Relaxed structures: Hf2S3Se

One point defect at a time was put into a sheet of Hf2S3Se: S vacancy (site 1 of 3); Hf vacancy (next to 5 S and 1 Se). The perfect cell has 36 atoms. Its lattice was held, and the atoms relaxed.

A sheet of Hf2S3Se, relaxed in r2SCAN:
36
Lattice="6.3688 11.0436 0 -12.7376 0 0 0 0 16.0767" pbc="T T F"
S -10.605 0 6.525
S -4.236 0 6.525
S -7.438 1.841 6.535
S -1.069 1.841 6.535
S -10.605 3.681 6.525
S -4.236 3.681 6.525
S -7.438 5.522 6.535
S -1.069 5.522 6.535
S -4.236 7.362 6.525
S 2.133 7.362 6.525
S -1.069 9.203 6.535
S 5.299 9.203 6.535
Hf -12.725 0 7.939
Hf -6.357 0 7.939
Hf -9.567 1.841 7.932
Hf -3.199 1.841 7.932
Hf -6.357 3.681 7.939
Hf 0.012 3.681 7.939
Hf -3.199 5.522 7.932
Hf 3.17 5.522 7.932
Hf -6.357 7.362 7.939
Hf 0.012 7.362 7.939
Hf -3.199 9.203 7.932
Hf 3.17 9.203 7.932
S -5.31 1.841 9.355
S 1.059 1.841 9.355
S -5.31 5.522 9.355
S 1.059 5.522 9.355
S -5.31 9.203 9.355
S 1.059 9.203 9.355
Se -8.489 0 9.55
Se -2.12 0 9.55
Se -8.489 3.681 9.55
Se -2.12 3.681 9.55
Se -8.489 7.362 9.55
Se -2.12 7.362 9.55

A sheet of Hf2S3Se, relaxed in PBEsol:
36
Lattice="6.2724 10.8839 0 -12.5449 0 0 0 0 16.0767" pbc="T T F"
S -10.444 0 6.511
S -4.171 0 6.511
S -7.326 1.814 6.519
S -1.053 1.814 6.519
S -10.444 3.628 6.511
S -4.171 3.628 6.511
S -7.326 5.442 6.519
S -1.053 5.442 6.519
S -4.171 7.256 6.511
S 2.101 7.256 6.511
S -1.053 9.07 6.519
S 5.219 9.07 6.519
Hf -12.533 0 7.938
Hf -6.26 0 7.938
Hf -9.422 1.814 7.931
Hf -3.149 1.814 7.931
Hf -6.26 3.628 7.938
Hf 0.012 3.628 7.938
Hf -3.149 5.442 7.931
Hf 3.123 5.442 7.931
Hf -6.26 7.256 7.938
Hf 0.012 7.256 7.938
Hf -3.149 9.07 7.931
Hf 3.123 9.07 7.931
S -5.231 1.814 9.37
S 1.041 1.814 9.37
S -5.231 5.442 9.37
S 1.041 5.442 9.37
S -5.231 9.07 9.37
S 1.041 9.07 9.37
Se -8.36 0 9.567
Se -2.088 0 9.567
Se -8.36 3.628 9.567
Se -2.088 3.628 9.567
Se -8.36 7.256 9.567
Se -2.088 7.256 9.567

A neutral S vacancy (site 1 of 3) in a sheet of Hf2S3Se, 36-atom cell, spin-polarized, relaxed in r2SCAN:
35
Lattice="6.3688 11.0436 0 -12.7376 0 0 0 0 16.0767" pbc="T T F"
S -4.245 3.681 6.407
S 2.124 7.362 6.407
S -4.305 0 6.475
S -1.076 1.772 6.547
S -10.534 3.645 6.542
S -1.041 5.476 6.496
S -7.41 5.567 6.496
S -4.165 7.398 6.542
S 5.293 9.271 6.547
S -7.51 1.867 6.571
S -1.142 9.176 6.571
Hf -6.387 0 7.923
Hf -3.288 1.864 7.882
Hf -6.291 3.746 7.9
Hf 0.037 3.651 7.894
Hf -3.178 5.432 7.892
Hf 3.19 5.612 7.892
Hf 0.078 7.297 7.9
Hf -6.332 7.393 7.894
Hf 3.081 9.179 7.882
Hf -0.325 0 8.139
Hf -9.4 2.122 8.166
Hf -3.031 8.921 8.166
S -11.633 1.748 9.255
S -5.324 1.85 9.336
S -5.296 5.538 9.334
S 1.073 5.506 9.334
S 1.045 9.193 9.336
S -5.264 9.296 9.255
Se -8.558 0 9.511
Se -2.113 3.66 9.522
Se 4.256 7.384 9.522
Se -2.298 0 9.651
Se -8.402 3.834 9.664
Se -2.033 7.21 9.664

A neutral S vacancy (site 1 of 3) in a sheet of Hf2S3Se, 36-atom cell, spin-polarized, relaxed in PBEsol:
35
Lattice="6.2724 10.8839 0 -12.5449 0 0 0 0 16.0767" pbc="T T F"
S -4.18 3.629 6.383
S 2.092 7.255 6.383
S -4.247 0 6.455
S -1.053 1.742 6.535
S -10.372 3.588 6.532
S -1.022 5.391 6.476
S -7.294 5.493 6.476
S -4.1 7.296 6.532
S 5.219 9.142 6.535
S -7.401 1.84 6.557
S -1.129 9.044 6.557
Hf -6.296 0 7.927
Hf -3.241 1.836 7.869
Hf 0.039 3.594 7.901
Hf -6.197 3.695 7.89
Hf -3.128 5.352 7.883
Hf 3.145 5.532 7.883
Hf 0.076 7.189 7.89
Hf -6.233 7.29 7.901
Hf 3.031 9.048 7.869
Hf -0.317 0 8.145
Hf -9.258 2.09 8.17
Hf -2.986 8.794 8.17
S -11.46 1.726 9.291
S -5.241 1.826 9.349
S 1.056 5.429 9.349
S -5.217 5.455 9.349
S 1.032 9.058 9.349
S -5.187 9.158 9.291
Se -8.425 0 9.541
Se -2.085 3.608 9.535
Se 4.187 7.276 9.535
Se -2.28 0 9.659
Se -8.266 3.792 9.673
Se -1.994 7.092 9.673

A neutral Hf vacancy (next to 5 S and 1 Se) in a sheet of Hf2S3Se, 36-atom cell, relaxed in r2SCAN:
35
Lattice="6.3688 11.0436 0 -12.7376 0 0 0 0 16.0767" pbc="T T F"
S -10.482 0 6.526
S -4.268 0 6.527
S -1.125 1.797 6.542
S -4.293 3.763 6.498
S 2.076 7.281 6.498
S 5.243 9.246 6.542
S -7.459 1.878 6.589
S 2.082 3.713 6.606
S -7.467 5.549 6.643
S -1.098 5.494 6.643
S -4.286 7.331 6.606
S -1.09 9.166 6.589
Hf -3.352 1.988 7.779
Hf 3.017 9.055 7.779
Hf -6.429 0 7.933
Se -0.773 0 7.918
Hf -9.688 1.762 7.961
Hf -6.471 3.698 8.017
Hf 3.156 5.474 8.048
Hf -3.213 5.57 8.048
Hf -0.103 7.346 8.017
Hf -3.319 9.282 7.961
Hf 0.052 3.641 8.138
Hf -6.316 7.402 8.138
S -5.28 1.814 9.35
S 1.048 1.896 9.442
S -5.321 9.148 9.442
S 1.089 9.23 9.35
S -5.323 5.496 9.451
S 1.046 5.548 9.451
Se -8.496 0 9.601
Se -2.219 3.537 9.576
Se -8.501 3.687 9.645
Se -2.132 7.356 9.645
Se 4.15 7.506 9.576

A neutral Hf vacancy (next to 5 S and 1 Se) in a sheet of Hf2S3Se, 36-atom cell, relaxed in PBEsol:
35
Lattice="6.2724 10.8839 0 -12.5449 0 0 0 0 16.0767" pbc="T T F"
S -10.303 0 6.456
S -1.113 1.821 6.532
S -4.232 3.712 6.525
S 2.04 7.172 6.525
S 5.16 9.062 6.532
S -4.171 0 6.559
S -7.315 1.849 6.578
S 2.048 3.673 6.581
S -7.367 5.441 6.635
S -1.095 5.443 6.635
S -4.225 7.211 6.581
S -1.043 9.035 6.578
Hf -3.266 1.966 7.819
Hf 3.006 8.918 7.819
Hf -9.519 1.739 7.907
Hf -3.246 9.145 7.907
Hf -6.3 0 7.958
Se -0.599 0 7.95
Hf -6.367 3.641 8.055
Hf 0.006 3.594 8.079
Hf 3.088 5.384 8.065
Hf -3.185 5.499 8.065
Hf -0.095 7.243 8.055
Hf -6.267 7.29 8.079
S 0.959 1.76 9.345
S -5.313 9.124 9.345
S -5.195 1.791 9.397
S 1.077 9.093 9.397
S -5.264 5.444 9.478
S 1.009 5.44 9.478
Se -8.39 0 9.592
Se -2.178 3.517 9.618
Se 4.094 7.367 9.618
Se -8.405 3.59 9.666
Se -2.133 7.294 9.666
